Relaxed structures: BaCu2Al

In BaCu2Al, a fraction x of the Ba atoms was replaced by Sr. Every composition used one cell of 12 atoms with 3 of these sites, and the atoms and the lattice relaxed.

BaCu2Al (C2/m), relaxed in r2SCAN (our DFT code):
{"group": "C2/m", "cell": {"a": 7.494, "b": 4.329, "c": 6.18, "beta": 113.86}, "sites": [["Al", "2d", 0, 0.5, 0.5], ["Ba", "2a", 0, 0, 0], ["Cu", "4i", 0.1835, 0, 0.5504]]}

BaCu2Al (C2/m), relaxed in rMS-RPBEl (VASP):
{"group": "C2/m", "cell": {"a": 7.53, "b": 4.35, "c": 6.217, "beta": 113.77}, "sites": [["Al", "2d", 0, 0.5, 0.5], ["Ba", "2a", 0, 0, 0], ["Cu", "4i", 0.1829, 0, 0.5489]]}

BaCu2Al (C2/m), relaxed in r2SCAN+D3(BJ)-ATM (our DFT code):
{"group": "C2/m", "cell": {"a": 7.46, "b": 4.308, "c": 6.141, "beta": 113.89}, "sites": [["Al", "2d", 0, 0.5, 0.5], ["Ba", "2a", 0, 0, 0], ["Cu", "4i", 0.1842, 0, 0.5524]]}

BaCu2Al (C2/m), relaxed in HISS+SOC (our DFT code):
{"group": "C2/m", "cell": {"a": 7.597, "b": 4.387, "c": 6.177, "beta": 114.25}, "sites": [["Al", "2d", 0, 0.5, 0.5], ["Ba", "2a", 0, 0, 0], ["Cu", "4i", 0.1834, 0, 0.5502]]}

Ba2SrCu6Al3 (C2/m), relaxed in PBEsol (our DFT code):
{"group": "C2/m", "cell": {"a": 7.425, "b": 12.866, "c": 5.971, "beta": 114.29}, "sites": [["Al", "2d", 0, 0.5, 0.5], ["Al", "4h", 0, 0.1661, 0.5], ["Ba", "4g", 0, 0.333, 0], ["Cu", "4i", 0.1826, 0, 0.5492], ["Cu", "8j", 0.1866, 0.3336, 0.5595], ["Sr", "2a", 0, 0, 0]]}

Ba2SrCu6Al3 (C2/m), relaxed in rMS-RPBEl (VASP):
{"group": "C2/m", "cell": {"a": 7.515, "b": 12.996, "c": 6.137, "beta": 114.12}, "sites": [["Al", "2d", 0, 0.5, 0.5], ["Al", "4h", 0, 0.1662, 0.5], ["Ba", "4g", 0, 0.3332, 0], ["Cu", "4i", 0.1824, 0, 0.5461], ["Cu", "8j", 0.1863, 0.3335, 0.5565], ["Sr", "2a", 0, 0, 0]]}

Ba2SrCu6Al3 (C2/m), relaxed in r2SCAN+D3(BJ)-ATM (our DFT code):
{"group": "C2/m", "cell": {"a": 7.44, "b": 12.886, "c": 6.036, "beta": 114.22}, "sites": [["Al", "2d", 0, 0.5, 0.5], ["Al", "4h", 0, 0.1661, 0.5], ["Ba", "4g", 0, 0.3331, 0], ["Cu", "4i", 0.182, 0, 0.5472], ["Cu", "8j", 0.1866, 0.3336, 0.5591], ["Sr", "2a", 0, 0, 0]]}

Ba2SrCu6Al3 (C2/m), relaxed in HISS+SOC (our DFT code):
{"group": "C2/m", "cell": {"a": 7.572, "b": 13.111, "c": 6.075, "beta": 114.43}, "sites": [["Al", "2d", 0, 0.5, 0.5], ["Al", "4h", 0, 0.1659, 0.5], ["Ba", "4g", 0, 0.333, 0], ["Cu", "4i", 0.1813, 0, 0.5451], ["Cu", "8j", 0.1855, 0.3337, 0.5558], ["Sr", "2a", 0, 0, 0]]}

Ba2SrCu6Al3 (C2/m), relaxed in HSE06 (our DFT code):
{"group": "C2/m", "cell": {"a": 7.573, "b": 13.115, "c": 6.078, "beta": 114.46}, "sites": [["Al", "2d", 0, 0.5, 0.5], ["Al", "4h", 0, 0.166, 0.5], ["Ba", "4g", 0, 0.333, 0], ["Cu", "4i", 0.1818, 0, 0.5468], ["Cu", "8j", 0.186, 0.3337, 0.5573], ["Sr", "2a", 0, 0, 0]]}

BaSr2Cu6Al3 (C2/m), relaxed in PBEsol (our DFT code):
{"group": "C2/m", "cell": {"a": 7.407, "b": 12.833, "c": 5.872, "beta": 114.65}, "sites": [["Al", "2d", 0, 0.5, 0.5], ["Al", "4h", 0, 0.1673, 0.5], ["Ba", "2a", 0, 0, 0], ["Cu", "4i", 0.189, 0, 0.5656], ["Cu", "8j", 0.1849, 0.3331, 0.5556], ["Sr", "4g", 0, 0.3336, 0]]}

BaSr2Cu6Al3 (C2/m), relaxed in r2SCAN+D3(BJ)-ATM (our DFT code):
{"group": "C2/m", "cell": {"a": 7.419, "b": 12.851, "c": 5.92, "beta": 114.57}, "sites": [["Al", "2d", 0, 0.5, 0.5], ["Al", "4h", 0, 0.1674, 0.5], ["Ba", "2a", 0, 0, 0], ["Cu", "4i", 0.1891, 0, 0.5652], ["Cu", "8j", 0.1845, 0.333, 0.5544], ["Sr", "4g", 0, 0.3335, 0]]}

SrCu2Al (C2/m), relaxed in r2SCAN (our DFT code):
{"group": "C2/m", "cell": {"a": 7.43, "b": 4.288, "c": 5.858, "beta": 115.21}, "sites": [["Al", "2d", 0, 0.5, 0.5], ["Cu", "4i", 0.1865, 0, 0.5592], ["Sr", "2a", 0, 0, 0]]}

SrCu2Al (C2/m), relaxed in PBEsol (our DFT code):
{"group": "C2/m", "cell": {"a": 7.39, "b": 4.266, "c": 5.782, "beta": 115.37}, "sites": [["Al", "2d", 0, 0.5, 0.5], ["Cu", "4i", 0.1875, 0, 0.5623], ["Sr", "2a", 0, 0, 0]]}

SrCu2Al (C2/m), relaxed in r2SCAN+D3(BJ)-ATM (our DFT code):
{"group": "C2/m", "cell": {"a": 7.398, "b": 4.269, "c": 5.815, "beta": 115.23}, "sites": [["Al", "2d", 0, 0.5, 0.5], ["Cu", "4i", 0.1872, 0, 0.5614], ["Sr", "2a", 0, 0, 0]]}

SrCu2Al (C2/m), relaxed in HISS+SOC (our DFT code):
{"group": "C2/m", "cell": {"a": 7.527, "b": 4.345, "c": 5.86, "beta": 115.49}, "sites": [["Al", "2d", 0, 0.5, 0.5], ["Cu", "4i", 0.1863, 0, 0.5587], ["Sr", "2a", 0, 0, 0]]}

SrCu2Al (C2/m), relaxed in HSE06 (our DFT code):
{"group": "C2/m", "cell": {"a": 7.529, "b": 4.346, "c": 5.863, "beta": 115.49}, "sites": [["Al", "2d", 0, 0.5, 0.5], ["Cu", "4i", 0.1869, 0, 0.5604], ["Sr", "2a", 0, 0, 0]]}
